Zr2Fe2NiSi4 (Cmce)

The starting structure is that of Zr2Ni3Si4 (Cmce), with the Ni on one of its sites replaced by Fe.

Method
VASP relaxed the atoms and the lattice in PBE, with PBE PAW potentials (Si, Fe_pv, Ni_pv, Zr_sv), a 520 eV cutoff, Gaussian smearing of 0.1 eV and 5×5×4 k-points along the computed cell's own vectors. The spins are collinear and spin–orbit coupling is left out, so no moment has an orbital part. An atom's moment is the part within a sphere round it, so the atoms' moments needn't add up to the cell's. In a test, such moments on V to Ni lay typically 0.2 to 0.4 μB from measured ordered moments. In a test, a search of spin orders like the one below ended with antiparallel spins for three in four known antiferromagnets, and with parallel ones for seven in eight ferromagnets.

Computing times, on virtual CPUs of a shared Intel Xeon server
Method | k-points | Work | Runs | Total CPU time
PBE (VASP) | 5×5×4 | 1 cell of 18 atoms, relaxed | 9 | 7.5 h
A total includes any relaxation, mostly from another method's geometry, and further runs for band edges, spin states, other properties or references, whose cells and meshes can differ.

The PBE formation energy is against the pure elements, each relaxed by the same method, and has no fitted corrections. In a test on known compounds, such values lay typically 0.05 eV per atom from measured enthalpies, and over 0.18 in one case of ten. It doesn't show whether the crystal is stable against other compounds.

Structure
The crystal is orthorhombic (Cmce). Its 18-atom cell in POSCAR format:
Zr2Fe2NiSi4
1.0
2.6243 -6.9389 0
2.6243 6.9389 0
0 0 6.7956
Si Fe Ni Zr
8 4 2 4
Direct
0.8119 0.6881 0.25
0.6881 0.8119 0.75
0.1881 0.3119 0.75
0.3119 0.1881 0.25
0.1822 0.8178 0.9798
0.8178 0.1822 0.0202
0.3178 0.6822 0.4798
0.6822 0.3178 0.5202
0.9799 0.5201 0.25
0.5201 0.9799 0.75
0.0201 0.4799 0.75
0.4799 0.0201 0.25
0 0 0
0.5 0.5 0.5
0.1068 0.8932 0.5971
0.8932 0.1068 0.4029
0.3932 0.6068 0.0971
0.6068 0.3932 0.9029

Spin moments in μB, in the same order of atoms:
PBE: 0.00 0.00 0.00 0.00 −0.02 −0.02 −0.02 −0.02 0.74 0.74 0.74 0.74 −0.02 −0.02 −0.03 −0.03 −0.03 −0.03

Results
Property | Method and value
Net spin moment of the 18-atom cell | PBE gives 2.64 μB
Formation energy | PBE gives −0.719 eV/atom
Volume | PBE gives 13.75 Å³ per atom

In PBE the state given has parallel spins, and no gap or one of under 0.1 eV. Its spins started with sizes of 3 μB on Fe and 1.5 μB on Ni. The crystal was first relaxed from a start with parallel spins, and two other patterns of signs were then tried at that geometry. The first state is the one given. The nearest other had antiparallel spins that cancel, and lay 3 meV per atom of Fe above it. So small a difference leaves the true order open. The relaxation kept the symmetry of the atoms and their starting spins. Any distortions of under 0.02 Å were then averaged out.